Relaxed structures: Y2Ni3IrGe4

One point defect at a time was put into Y2Ni3IrGe4: Ni vacancy (4-fold site); Ge-on-Ni antisite (4-fold site). The perfect cell has 30 atoms. Its lattice was held, and the atoms relaxed.

Y2Ni3IrGe4 (P-4m2), relaxed in r2SCAN:
{"group": "P-4m2", "cell": {"a": 4.038, "c": 9.875}, "sites": [["Ge", "1c", 0.5, 0.5, 0.5], ["Ge", "1d", 0, 0, 0.5], ["Ge", "2g", 0, 0.5, 0.1411], ["Ir", "1b", 0.5, 0.5, 0], ["Ni", "1a", 0, 0, 0], ["Ni", "2g", 0, 0.5, 0.376], ["Y", "2g", 0, 0.5, 0.7431]]}

Y2Ni3IrGe4 (P-4m2), relaxed in PBEsol:
{"group": "P-4m2", "cell": {"a": 4.011, "c": 9.842}, "sites": [["Ge", "1c", 0.5, 0.5, 0.5], ["Ge", "1d", 0, 0, 0.5], ["Ge", "2g", 0, 0.5, 0.1417], ["Ir", "1b", 0.5, 0.5, 0], ["Ni", "1a", 0, 0, 0], ["Ni", "2g", 0, 0.5, 0.3754], ["Y", "2g", 0, 0.5, 0.7434]]}

A neutral Ni vacancy (4-fold site) in Y2Ni3IrGe4 (P-4m2), 30-atom cell, relaxed in r2SCAN:
{"group": "C222", "cell": {"a": 5.71, "b": 17.131, "c": 9.875}, "sites": [["Ge", "2c", 0, 0.5, 0.5], ["Ge", "2d", 0, 0, 0.5], ["Ge", "4h", 0, 0.1635, 0.5], ["Ge", "4h", 0, 0.3367, 0.5], ["Ge", "4k", 0.25, 0.25, 0.1481], ["Ge", "8l", 0.2412, 0.0835, 0.8699], ["Ir", "2b", 0, 0.5, 0], ["Ir", "4g", 0, 0.1733, 0], ["Ni", "4g", 0, 0.3337, 0], ["Ni", "4k", 0.25, 0.25, 0.383], ["Ni", "8l", 0.2481, 0.0815, 0.6316], ["Y", "4k", 0.25, 0.25, 0.7384], ["Y", "8l", 0.2451, 0.4164, 0.2516]]}

A neutral Ni vacancy (4-fold site) in Y2Ni3IrGe4 (P-4m2), 30-atom cell, relaxed in PBEsol:
{"group": "C222", "cell": {"a": 5.673, "b": 17.018, "c": 9.842}, "sites": [["Ge", "2c", 0, 0.5, 0.5], ["Ge", "2d", 0, 0, 0.5], ["Ge", "4h", 0, 0.1635, 0.5], ["Ge", "4h", 0, 0.3366, 0.5], ["Ge", "4k", 0.25, 0.25, 0.149], ["Ge", "8l", 0.2376, 0.0827, 0.87], ["Ir", "2b", 0, 0.5, 0], ["Ir", "4g", 0, 0.1738, 0], ["Ni", "4g", 0, 0.3341, 0], ["Ni", "4k", 0.25, 0.25, 0.3825], ["Ni", "8l", 0.2483, 0.0816, 0.6325], ["Y", "4k", 0.25, 0.25, 0.7388], ["Y", "8l", 0.2437, 0.4162, 0.252]]}

A neutral Ge-on-Ni antisite (4-fold site) in Y2Ni3IrGe4 (P-4m2), 30-atom cell, relaxed in r2SCAN:
{"group": "C222", "cell": {"a": 5.71, "b": 17.131, "c": 9.875}, "sites": [["Ge", "2a", 0, 0, 0], ["Ge", "2c", 0, 0.5, 0.5], ["Ge", "2d", 0, 0, 0.5], ["Ge", "4h", 0, 0.1662, 0.5], ["Ge", "4h", 0, 0.3341, 0.5], ["Ge", "4k", 0.25, 0.25, 0.1439], ["Ge", "8l", 0.2342, 0.4105, 0.8542], ["Ir", "2b", 0, 0.5, 0], ["Ir", "4g", 0, 0.1695, 0], ["Ni", "4g", 0, 0.3332, 0], ["Ni", "4k", 0.25, 0.25, 0.3788], ["Ni", "8l", 0.2492, 0.0829, 0.6228], ["Y", "4k", 0.25, 0.25, 0.7398], ["Y", "8l", 0.2454, 0.0826, 0.2565]]}

A neutral Ge-on-Ni antisite (4-fold site) in Y2Ni3IrGe4 (P-4m2), 30-atom cell, relaxed in PBEsol:
{"group": "C222", "cell": {"a": 5.673, "b": 17.018, "c": 9.842}, "sites": [["Ge", "2a", 0, 0, 0], ["Ge", "2c", 0, 0.5, 0.5], ["Ge", "2d", 0, 0, 0.5], ["Ge", "4h", 0, 0.1664, 0.5], ["Ge", "4h", 0, 0.3339, 0.5], ["Ge", "4k", 0.25, 0.25, 0.1442], ["Ge", "8l", 0.2326, 0.4103, 0.8533], ["Ir", "2b", 0, 0.5, 0], ["Ir", "4g", 0, 0.1689, 0], ["Ni", "4g", 0, 0.3329, 0], ["Ni", "4k", 0.25, 0.25, 0.3778], ["Ni", "8l", 0.2493, 0.083, 0.623], ["Y", "4k", 0.25, 0.25, 0.7403], ["Y", "8l", 0.2448, 0.0826, 0.2564]]}
